Relaxed structures: Co2HfSi2

The amount of In in Co2HfSi2 was varied, by putting it in place of one Si atom in cells of 25 and 10 atoms. In each cell the atoms and the lattice relaxed.

In substituting for Si in Co2HfSi2 (I4/mmm), 10% In, relaxed in PBEsol (VASP):
{"group": "I4", "cell": {"a": 8.327, "c": 9.65}, "sites": [["Co", "4b", 0, 0.5, 0.3506], ["Co", "8c", 0.0992, 0.7972, 0.8437], ["Co", "8c", 0.1025, 0.7926, 0.365], ["Hf", "2a", 0, 0, 0.6022], ["Hf", "8c", 0.1033, 0.3106, 0.095], ["In", "2a", 0, 0, 0.2116], ["Si", "2a", 0, 0, 0.9591], ["Si", "8c", 0.1041, 0.304, 0.4805], ["Si", "8c", 0.105, 0.3037, 0.7222]]}

In substituting for Si in Co2HfSi2 (I4/mmm), 25% In, relaxed in PBEsol (VASP):
10
Lattice="-3.8001 3.8001 0 -3.7607 -3.7607 0 1.8804 1.8804 4.9207" pbc="T T T"
Hf -3.78 0.02 0.113
Hf 0 0 0.175
Si -1.9 1.9 1.13
Si -1.88 -1.88 1.352
Co -3.812 -1.788 2.354
Co -5.588 -0.012 2.354
Co -1.973 0.051 2.354
Co -3.749 1.827 2.354
Si -3.78 0.02 3.704
In 0 0 3.791
